Relaxed structures: NbRh

In NbRh, one Nb atom in 16 was replaced by Na, Sc or Pb. All runs used one cell of 32 atoms, in which the atoms and the lattice relaxed.

Na substituting for Nb in NbRh (P4/mmm), 1 in 16, relaxed in r2SCAN:
{"group": "I4/mmm", "cell": {"a": 8.109, "c": 15.229}, "sites": [["Na", "2a", 0, 0, 0], ["Nb", "2b", 0, 0, 0.5], ["Nb", "4c", 0, 0.5, 0], ["Nb", "4d", 0, 0.5, 0.25], ["Nb", "4e", 0, 0, 0.2463], ["Nb", "8f", 0.25, 0.25, 0.25], ["Nb", "8h", 0.2449, 0.2449, 0.5], ["Rh", "16n", 0, 0.2476, 0.3741], ["Rh", "16n", 0, 0.2538, 0.1242]]}

Na substituting for Nb in NbRh (P4/mmm), 1 in 16, relaxed in PBEsol:
{"group": "I4/mmm", "cell": {"a": 8.046, "c": 15.174}, "sites": [["Na", "2a", 0, 0, 0], ["Nb", "2b", 0, 0, 0.5], ["Nb", "4c", 0, 0.5, 0], ["Nb", "4d", 0, 0.5, 0.25], ["Nb", "4e", 0, 0, 0.2467], ["Nb", "8f", 0.25, 0.25, 0.25], ["Nb", "8h", 0.2453, 0.2453, 0.5], ["Rh", "16n", 0, 0.2476, 0.3743], ["Rh", "16n", 0, 0.2539, 0.1248]]}

Na substituting for Nb in NbRh (P4/mmm), 1 in 16, relaxed in r2SCAN+rVV10:
{"group": "I4/mmm", "cell": {"a": 8.083, "c": 15.198}, "sites": [["Na", "2a", 0, 0, 0], ["Nb", "2b", 0, 0, 0.5], ["Nb", "4c", 0, 0.5, 0], ["Nb", "4d", 0, 0.5, 0.25], ["Nb", "4e", 0, 0, 0.2466], ["Nb", "8f", 0.25, 0.25, 0.25], ["Nb", "8h", 0.2455, 0.2455, 0.5], ["Rh", "16n", 0, 0.2476, 0.3742], ["Rh", "16n", 0, 0.2535, 0.1242]]}

Sc substituting for Nb in NbRh (P4/mmm), 1 in 16, relaxed in r2SCAN:
{"group": "I4/mmm", "cell": {"a": 8.122, "c": 15.237}, "sites": [["Nb", "2b", 0, 0, 0.5], ["Nb", "4c", 0, 0.5, 0], ["Nb", "4d", 0, 0.5, 0.25], ["Nb", "4e", 0, 0, 0.2454], ["Nb", "8f", 0.25, 0.25, 0.25], ["Nb", "8h", 0.2386, 0.2386, 0.5], ["Rh", "16n", 0, 0.2488, 0.3726], ["Rh", "16n", 0, 0.2524, 0.1222], ["Sc", "2a", 0, 0, 0]]}

Sc substituting for Nb in NbRh (P4/mmm), 1 in 16, relaxed in PBEsol:
{"group": "I4/mmm", "cell": {"a": 8.054, "c": 15.188}, "sites": [["Nb", "2b", 0, 0, 0.5], ["Nb", "4c", 0, 0.5, 0], ["Nb", "4d", 0, 0.5, 0.25], ["Nb", "4e", 0, 0, 0.2459], ["Nb", "8f", 0.25, 0.25, 0.25], ["Nb", "8h", 0.2398, 0.2398, 0.5], ["Rh", "16n", 0, 0.2488, 0.373], ["Rh", "16n", 0, 0.2525, 0.123], ["Sc", "2a", 0, 0, 0]]}

Sc substituting for Nb in NbRh (P4/mmm), 1 in 16, relaxed in r2SCAN+rVV10:
{"group": "I4/mmm", "cell": {"a": 8.096, "c": 15.209}, "sites": [["Nb", "2b", 0, 0, 0.5], ["Nb", "4c", 0, 0.5, 0], ["Nb", "4d", 0, 0.5, 0.25], ["Nb", "4e", 0, 0, 0.2455], ["Nb", "8f", 0.25, 0.25, 0.25], ["Nb", "8h", 0.239, 0.239, 0.5], ["Rh", "16n", 0, 0.2488, 0.3727], ["Rh", "16n", 0, 0.2524, 0.1223], ["Sc", "2a", 0, 0, 0]]}

Pb substituting for Nb in NbRh (P4/mmm), 1 in 16, relaxed in r2SCAN:
{"group": "I4/mmm", "cell": {"a": 8.094, "c": 15.406}, "sites": [["Nb", "2b", 0, 0, 0.5], ["Nb", "4c", 0, 0.5, 0], ["Nb", "4d", 0, 0.5, 0.25], ["Nb", "4e", 0, 0, 0.2501], ["Nb", "8f", 0.25, 0.25, 0.25], ["Nb", "8h", 0.2416, 0.2416, 0.5], ["Pb", "2a", 0, 0, 0], ["Rh", "16n", 0, 0.2495, 0.3749], ["Rh", "16n", 0, 0.2539, 0.1255]]}

Pb substituting for Nb in NbRh (P4/mmm), 1 in 16, relaxed in PBEsol:
{"group": "I4/mmm", "cell": {"a": 8.035, "c": 15.334}, "sites": [["Nb", "2b", 0, 0, 0.5], ["Nb", "4c", 0, 0.5, 0], ["Nb", "4d", 0, 0.5, 0.25], ["Nb", "4e", 0, 0, 0.25], ["Nb", "8f", 0.25, 0.25, 0.25], ["Nb", "8h", 0.242, 0.242, 0.5], ["Pb", "2a", 0, 0, 0], ["Rh", "16n", 0, 0.2495, 0.375], ["Rh", "16n", 0, 0.254, 0.1259]]}

Pb substituting for Nb in NbRh (P4/mmm), 1 in 16, relaxed in r2SCAN+rVV10:
{"group": "I4/mmm", "cell": {"a": 8.069, "c": 15.371}, "sites": [["Nb", "2b", 0, 0, 0.5], ["Nb", "4c", 0, 0.5, 0], ["Nb", "4d", 0, 0.5, 0.25], ["Nb", "4e", 0, 0, 0.2501], ["Nb", "8f", 0.25, 0.25, 0.25], ["Nb", "8h", 0.2419, 0.2419, 0.5], ["Pb", "2a", 0, 0, 0], ["Rh", "16n", 0, 0.2495, 0.3748], ["Rh", "16n", 0, 0.2537, 0.1255]]}
